Relaxed structures: Nb2WMo2

A uniaxial stress strained Nb2WMo2 along [010]. Positive strain is tensile. Indices refer to the conventional cell of the ordered crystal (C2/m). The atoms and the rest of the lattice relaxed, so that the only stress is the imposed one.

Nb2WMo2 (C2/m), -1.2% uniaxial strain along [010], relaxed in PBEsol (VASP):
{"group": "C2/m", "cell": {"a": 13.191, "b": 4.435, "c": 2.782, "beta": 98.25}, "sites": [["Mo", "4i", 0.0972, 0, 0.4012], ["Nb", "4i", 0.1979, 0.5, 0.7934], ["W", "2b", 0, 0.5, 0]]}

Nb2WMo2 (C2/m), +1.2% uniaxial strain along [010], relaxed in PBEsol (VASP):
{"group": "C2/m", "cell": {"a": 13.089, "b": 4.543, "c": 2.756, "beta": 97.93}, "sites": [["Mo", "4i", 0.0973, 0, 0.4018], ["Nb", "4i", 0.1981, 0.5, 0.7931], ["W", "2b", 0, 0.5, 0]]}

Nb2WMo2 (C2/m), +2.4% uniaxial strain along [010], relaxed in PBEsol (VASP):
{"group": "C2/m", "cell": {"a": 13.04, "b": 4.597, "c": 2.744, "beta": 97.76}, "sites": [["Mo", "4i", 0.0973, 0, 0.402], ["Nb", "4i", 0.1982, 0.5, 0.7928], ["W", "2b", 0, 0.5, 0]]}

Nb2WMo2 (C2/m), +2.4% uniaxial strain along [010], other dimensions held, relaxed in PBEsol (VASP):
{"group": "C2/m", "cell": {"a": 13.14, "b": 4.597, "c": 2.768, "beta": 98.09}, "sites": [["Mo", "4i", 0.0971, 0, 0.4019], ["Nb", "4i", 0.198, 0.5, 0.7928], ["W", "2b", 0, 0.5, 0]]}
